Relaxed structures: LaSe

Films of LaSe with (110) faces were cut to different thicknesses. Each has the bulk's composition, and bare surfaces. The in-plane lattice was held at the bulk's, and all atoms relaxed.

The (110) surface of LaSe (Fm-3m), 6.3 Å film, relaxed in LDA (Quantum ESPRESSO):
6
Lattice="4.227 0 0 0 5.9779 0 0 0 17.2305" pbc="T T F"
Se 2.113 0 6.458
La 2.113 2.989 6.699
La 0 0 8.615
Se 0 2.989 8.615
La 2.113 2.989 10.531
Se 2.113 0 10.773

The (110) surface of LaSe (Fm-3m), 8.5 Å film, relaxed in LDA (Quantum ESPRESSO):
8
Lattice="4.227 0 0 0 5.9779 0 0 0 19.3457" pbc="T T F"
Se 2.113 0 6.435
La 2.113 2.989 6.726
La 0 0 8.588
Se 0 2.989 8.655
Se 2.113 0 10.69
La 2.113 2.989 10.758
La 0 0 12.62
Se 0 2.989 12.911

The (110) surface of LaSe (Fm-3m), 10.6 Å film, relaxed in LDA (Quantum ESPRESSO):
10
Lattice="4.227 0 0 0 5.9779 0 0 0 21.461" pbc="T T F"
Se 2.113 0 6.441
La 2.113 2.989 6.726
La 0 0 8.554
Se 0 2.989 8.647
Se 2.113 0 10.73
La 2.113 2.989 10.73
Se 0 2.989 12.814
La 0 0 12.907
La 2.113 2.989 14.735
Se 2.113 0 15.02

The (110) surface of LaSe (Fm-3m), 12.7 Å film, relaxed in LDA (Quantum ESPRESSO):
12
Lattice="4.227 0 0 0 5.9779 0 0 0 23.5762" pbc="T T F"
Se 2.113 0 6.445
La 2.113 2.989 6.728
La 0 0 8.568
Se 0 2.989 8.652
Se 2.113 0 10.725
La 2.113 2.989 10.71
La 0 0 12.866
Se 0 2.989 12.851
Se 2.113 0 14.925
La 2.113 2.989 15.008
La 0 0 16.848
Se 0 2.989 17.131
